Crystal record: Sc3RuPt2 (P4/mmm)

The starting structure is a calculated one from the Alexandria database (agm002354416).

Structure relaxed by r2SCAN in our DFT code. Also run on that structure: optPBE-vdW (VASP). Relaxed separately: PBEsol (our DFT code) and the machine-learned potential PET-OMAD-S.

Computing times, on virtual CPUs of a shared AMD EPYC server
Method | k-points | One run
r2SCAN (our DFT code) | 11×11×4 | 34 s on 1 CPU
r2SCAN (VASP) | 11×11×4 | not given
PBEsol (our DFT code) | 11×11×4 | 21 s on 1 CPU
optPBE-vdW (VASP) | 11×11×4 | not given
r2SCAN+SOC (our DFT code) | 11×11×4 | 77 s on 1 CPU
HSE06 (our DFT code) | 10×10×4 | 36 s on 6 CPUs
HSEsol (our DFT code) | 10×10×4 | 38 s on 6 CPUs
PET-OMAD-S | n/a | under 1 s on 1 CPU
PBEsol+DMFT (w2dynamics) | 10×10×4 | not given
One run is the wall time to compute the 6-atom cell from scratch, at fixed geometry with those k-points, plus any analysis of its bands, orbitals and charges, which differs between methods. DMFT's k-points and times are for primitive cells, which can have fewer atoms, and one run covers its bands and all the iterations of its loop.

optPBE-vdW is a nonlocal van der Waals functional whose exchange was fitted to molecular dimers. The density of states is a broadened average over interpolated bands, and can be 20% or more from the value at the Fermi level itself.

Property | Method and value
Formation energy (eV/atom) | r2SCAN gives −1.149, PBEsol gives −1.037, PET-OMAD-S gives −1.035
Volume per atom (Å³) | r2SCAN gives 17.12, PBEsol gives 16.73, PET-OMAD-S gives 16.72
Bulk modulus (GPa) | PBEsol gives 158, PET-OMAD-S gives 141
Density of states at E_F (states/eV per atom) | r2SCAN gives 0.33, PBEsol gives 0.37, optPBE-vdW gives 0.40
Shear modulus (GPa) | PBEsol gives 59, PET-OMAD-S gives 55
Debye temperature from elasticity (K) | PBEsol gives 311, PET-OMAD-S gives 301
Highest phonon at Γ (cm⁻¹) | PBEsol gives 323, PET-OMAD-S gives 317

It has no band gap in r2SCAN. It has none in HSE06 or HSEsol either. Dynamical mean-field theory (PBEsol+DMFT in w2dynamics; U = 4.7 eV and J = 0.62 eV on Ru d) describes the paramagnet at 600 K. Such results depend on U and J. The paramagnet is a Fermi liquid. It has a mass enhancement of 1.0 and no large unscreened d moment.

At 0 K, PBEsol finds no imaginary vibration at the zone centre.

data_Sc3RuPt2
_symmetry_space_group_name_H-M 'P4/mmm'
_symmetry_Int_Tables_number 123
_cell_length_a 3.308
_cell_length_b 3.308
_cell_length_c 9.391
_cell_angle_alpha 90
_cell_angle_beta 90
_cell_angle_gamma 90
loop_
_atom_site_label
_atom_site_fract_x
_atom_site_fract_y
_atom_site_fract_z
Sc1 0 0 0
Sc2 0 0 0.3395
Ru1 0.5 0.5 0.5
Pt1 0.5 0.5 0.1651